Orthorhombic Sr2La2CoRh from first principles

Sr2La2CoRh was derived from SrLaCo (Cmcm) by making a 1 + 1 superlattice of Co and Rh (001) planes (on the ordered crystal's own axes).

We optimised the atoms and lattice with plane-wave r2SCAN in our DFT code, keeping the symmetry. For comparison we relaxed it with the hybrid HSE06 (our DFT code), PBEsol (our DFT code) and the machine-learned potential SevenNet-l3i5.

Computing times, on virtual CPUs of a shared AMD EPYC server
Method | k-points | One run
r2SCAN (our DFT code) | 10×10×10 | 3.2 min on 2 CPUs
r2SCAN (VASP) | 10×10×10 | not given
PBEsol (our DFT code) | 10×10×10 | 92 s on 2 CPUs
r2SCAN+rVV10 (our DFT code) | 10×10×10 | 3 min on 1 CPU
HSE06 (our DFT code) | 10×10×10 | 81 s on 16 CPUs
SevenNet-l3i5 | n/a | under 1 s on 1 CPU
One run is the wall time to compute the 6-atom cell from scratch, at fixed geometry with those k-points, plus any analysis of its bands, orbitals and charges, which differs between methods.

The properties listed below are for a state with no moment on Co. HSE06 tends to make a metal's bands too wide and its moments too large, so a GGA is often nearer to measurement. The density of states is a broadened average over interpolated bands, and can be 20% or more from the value at the Fermi level itself.

The crystal is orthorhombic (Amm2). Its primitive cell in extended XYZ format, in Å:
6
Lattice="-0.6385 3.8893 0 0 0 4.0945 12.0851 -0.0131 0" pbc="T T T"
Rh 0.969 0.159 3.071
Co 10.486 3.718 1.024
Sr 4.305 0.707 3.071
Sr 7.181 3.176 1.024
La 10.282 1.688 3.071
La 1.117 2.18 1.024

At 0 K, SevenNet-l3i5 finds almost no stiffness against one strain.

Formation energy (eV/atom): r2SCAN gives −0.158, HSE06 gives −0.129, PBEsol gives −0.190, SevenNet-l3i5 gives −0.289
Volume per atom (Å³): r2SCAN gives 32.07, HSE06 gives 32.12, PBEsol gives 30.43, SevenNet-l3i5 gives 32.01
Density of states within 0.4 eV of E_F (states/eV per atom): r2SCAN gives 0.95, HSE06 gives 0.69, PBEsol gives 0.95

It has no band gap in r2SCAN. It has none in HSE06 either.